Relaxed structures: Mg7ZnO8

One point defect at a time was put into Mg7ZnO8: O vacancy (site 1 of 4); O vacancy (site 4 of 4); O interstitial. The perfect cell has 32 atoms. Its lattice was held, and the atoms relaxed.

Mg7ZnO8 (C2/m), relaxed in PBE (VASP):
{"group": "C2/m", "cell": {"a": 19.743, "b": 3.013, "c": 5.215, "beta": 95.04}, "sites": [["Mg", "2c", 0, 0, 0.5], ["Mg", "4i", 0.1248, 0, 0.8752], ["Mg", "4i", 0.1261, 0.5, 0.3752], ["Mg", "4i", 0.2499, 0.5, 0.7505], ["O", "4i", 0.0634, 0.5, 0.6833], ["O", "4i", 0.0645, 0, 0.1926], ["O", "4i", 0.1876, 0.5, 0.0621], ["O", "4i", 0.1879, 0, 0.5631], ["Zn", "2b", 0, 0.5, 0]]}

A neutral O vacancy (site 1 of 4) in Mg7ZnO8 (C2/m), 32-atom cell, relaxed in PBE (VASP):
31
Lattice="-0.4587 -3.0126 5.1943 0.4587 -3.0126 -5.1943 9.8716 1.5063 0.0009" pbc="T T T"
O 1.643 -3.013 -4.194
Mg 2.777 -1.507 -3.244
Mg 10.099 -1.506 -2.597
O 3.901 -3.016 -2.267
Mg 7.565 -3.018 -1.945
O 1.391 -4.519 -1.645
O 1.396 -1.506 -1.644
Mg 5.051 -4.519 -1.294
Mg 5.037 -1.506 -1.287
O 8.693 -1.506 -0.997
Mg 2.515 -3.014 -0.648
O 6.197 -3.013 -0.321
O 6.197 0.001 -0.321
Zn 0.007 -4.516 0.002
Zn 0.006 -1.509 0.001
O 3.667 -4.519 0.319
O 3.671 -1.506 0.324
Mg 7.366 -4.519 0.638
Mg 7.348 -1.506 0.648
O 1.191 -3.013 1.003
Mg 4.813 -3.006 1.293
Mg 4.814 -0.006 1.293
O 8.485 -3.01 1.642
O 8.484 -0.003 1.641
Mg 2.311 -1.506 1.951
O 5.961 -1.506 2.27
Mg -0.224 -3.013 2.596
O 3.443 -3.009 2.928
Mg 7.106 -3.007 3.249
O 8.231 -1.507 4.191
Mg 2.056 -3.012 4.546

A neutral O vacancy (site 4 of 4) in Mg7ZnO8 (C2/m), 32-atom cell, relaxed in PBE (VASP):
31
Lattice="-0.4587 -3.0126 5.1943 0.4587 -3.0126 -5.1943 9.8716 1.5063 0.0009" pbc="T T T"
Mg 7.823 -1.527 -4.552
O 1.654 -2.969 -4.121
Mg 5.292 -3.016 -3.873
Mg 2.808 -1.506 -3.238
O 6.397 -1.502 -2.909
Mg 10.037 -1.582 -2.681
O 3.883 -3.003 -2.229
Mg 7.537 -3.011 -1.942
Mg 7.557 -0.002 -1.939
O 1.387 -4.519 -1.625
Mg 5.055 -4.52 -1.276
Mg 5.044 -1.505 -1.269
O 8.672 -1.516 -1.005
Mg 2.539 -3.053 -0.585
Mg 2.538 0.04 -0.586
Zn 0.288 -1.506 -0.438
O 6.186 -3.012 -0.308
O 6.181 -0.001 -0.314
Zn 9.858 -3.013 0.003
O 3.687 -4.519 0.35
O 3.663 -1.506 0.355
Mg 7.367 -1.485 0.64
O 1.194 -3.056 1.073
Mg 4.84 -3.009 1.321
O 8.466 -3.012 1.645
O 8.414 0 1.656
Mg 2.286 -1.507 1.968
O 5.936 -1.51 2.286
Mg 9.578 -1.43 2.514
O 3.422 -3.022 2.966
O 8.211 -1.496 4.189

A neutral O interstitial in Mg7ZnO8 (C2/m), 32-atom cell, relaxed in PBE (VASP):
33
Lattice="-0.4587 -3.0126 5.1943 0.4587 -3.0126 -5.1943 9.8716 1.5063 0.0009" pbc="T T T"
O 1.734 -3.009 -4.191
Mg 5.265 -2.985 -3.916
O 6.379 -1.503 -2.971
Mg 0.378 -3.008 -2.675
O 3.945 -3.008 -2.274
Mg 7.487 -3.08 -1.997
O 1.512 -4.549 -1.676
O 1.515 -1.466 -1.673
Mg 5.035 -4.509 -1.271
Mg 5.079 -1.504 -1.293
O 8.054 -1.501 -1.043
O 9.479 -1.5 -0.886
Mg 2.546 -3.005 -0.65
O 6.147 -3.043 -0.307
O 6.15 0.043 -0.303
Zn 0.138 -4.619 0.077
Zn 0.134 -1.396 0.08
O 3.669 -4.516 0.317
O 3.708 -1.498 0.322
Mg 7.349 -4.514 0.652
Mg 7.27 -1.498 0.729
O 1.3 -3.004 1.055
Mg 4.813 -3.029 1.275
O 8.501 -3.012 1.656
O 8.502 0.011 1.657
Mg 2.398 -4.486 1.969
Mg 2.405 -1.528 1.965
O 5.949 -1.499 2.264
Mg -0.162 -3.007 2.599
O 3.531 -3.005 2.928
Mg 7.025 -2.934 3.2
O 8.248 -1.5 4.197
Mg 2.145 -3.01 4.51
